Relaxed structures: NbWMo2S8

One point defect at a time was put into NbWMo2S8: Nb-on-Mo antisite (site 1 of 2); W-on-Mo antisite (site 2 of 2). The perfect cell has 24 atoms. Its lattice was held, and the atoms relaxed.

NbWMo2S8 (Pmm2), relaxed in rev-vdW-DF2 (CP2K):
{"group": "Pmm2", "cell": {"a": 3.223, "b": 12.245, "c": 5.59}, "sites": [["Mo", "1b", 0, 0.5, 0.3337], ["Mo", "1d", 0.5, 0.5, 0.8337], ["Nb", "1a", 0, 0, 0.6708], ["S", "2g", 0, 0.1275, 0.3273], ["S", "2g", 0, 0.3723, 0.667], ["S", "2h", 0.5, 0.1307, 0.8386], ["S", "2h", 0.5, 0.3723, 0.1669], ["W", "1c", 0.5, 0, 0.1622]]}

A neutral Nb-on-Mo antisite (site 1 of 2) in NbWMo2S8 (Pmm2), 24-atom cell, relaxed in PBE+D3(BJ) (VASP):
{"group": "Amm2", "cell": {"a": 11.942, "b": 6.374, "c": 11.06}, "sites": [["Mo", "2b", 0.5, 0, 0.5842], ["Mo", "4e", 0.5, 0.2491, 0.8331], ["Nb", "2b", 0.5, 0, 0.0837], ["Nb", "4d", 0, 0.2495, 0.1642], ["S", "4c", 0.1335, 0, 0.5809], ["S", "4c", 0.1337, 0, 0.0809], ["S", "4c", 0.3691, 0, 0.9145], ["S", "4c", 0.3712, 0, 0.417], ["S", "8f", 0.1306, 0.2499, 0.8353], ["S", "8f", 0.369, 0.2464, 0.6681], ["W", "2a", 0, 0, 0.4183], ["W", "2a", 0, 0, 0.9186]]}

A neutral Nb-on-Mo antisite (site 1 of 2) in NbWMo2S8 (Pmm2), 24-atom cell, relaxed in rev-vdW-DF2 (CP2K):
{"group": "Amm2", "cell": {"a": 12.245, "b": 6.446, "c": 11.181}, "sites": [["Mo", "2b", 0.5, 0, 0.5843], ["Mo", "4e", 0.5, 0.2487, 0.833], ["Nb", "2b", 0.5, 0, 0.0835], ["Nb", "4d", 0, 0.2492, 0.1641], ["S", "4c", 0.1306, 0, 0.5804], ["S", "4c", 0.1311, 0, 0.0804], ["S", "4c", 0.3713, 0, 0.9144], ["S", "4c", 0.3734, 0, 0.4168], ["S", "8f", 0.1275, 0.2497, 0.8361], ["S", "8f", 0.3712, 0.2465, 0.668], ["W", "2a", 0, 0, 0.4185], ["W", "2a", 0, 0, 0.9191]]}

A neutral W-on-Mo antisite (site 2 of 2) in NbWMo2S8 (Pmm2), 24-atom cell, relaxed in PBE+D3(BJ) (VASP):
{"group": "Amm2", "cell": {"a": 11.942, "b": 6.374, "c": 11.06}, "sites": [["Mo", "2b", 0.5, 0, 0.0828], ["Mo", "4e", 0.5, 0.2493, 0.8335], ["Nb", "2a", 0, 0, 0.4148], ["Nb", "2a", 0, 0, 0.9148], ["S", "4c", 0.1306, 0, 0.5856], ["S", "4c", 0.1306, 0, 0.0856], ["S", "4c", 0.3701, 0, 0.9166], ["S", "4c", 0.3701, 0, 0.4167], ["S", "8f", 0.1334, 0.25, 0.8312], ["S", "8f", 0.3701, 0.2499, 0.6666], ["W", "2b", 0.5, 0, 0.5833], ["W", "4d", 0, 0.25, 0.1684]]}

A neutral W-on-Mo antisite (site 2 of 2) in NbWMo2S8 (Pmm2), 24-atom cell, relaxed in rev-vdW-DF2 (CP2K):
{"group": "Amm2", "cell": {"a": 12.245, "b": 6.446, "c": 11.181}, "sites": [["Mo", "2b", 0.5, 0, 0.0827], ["Mo", "4e", 0.5, 0.2493, 0.8334], ["Nb", "2a", 0, 0, 0.4146], ["Nb", "2a", 0, 0, 0.9146], ["S", "4c", 0.1275, 0, 0.5864], ["S", "4c", 0.1275, 0, 0.0864], ["S", "4c", 0.3721, 0, 0.9165], ["S", "4c", 0.3726, 0, 0.4173], ["S", "8f", 0.1307, 0.25, 0.8307], ["S", "8f", 0.3726, 0.2488, 0.6661], ["W", "2b", 0.5, 0, 0.5832], ["W", "4d", 0, 0.25, 0.1689]]}
